Relaxed structures: TaGaP

In TaGaP, every Ta atom was replaced by Ti, V or Nb. Each began in the structure of TaGaP, and the atoms and the lattice relaxed within its symmetry.

VGaP (P-62m), held on the lattice of TaGaP, relaxed in PBEsol (Quantum ESPRESSO):
{"group": "P-62m", "cell": {"a": 6.908, "c": 3.342}, "sites": [["Ga", "3g", 0, 0.6095, 0.5], ["P", "1b", 0, 0, 0.5], ["P", "2c", "1/3", "2/3", 0], ["V", "3f", 0, 0.2706, 0]]}
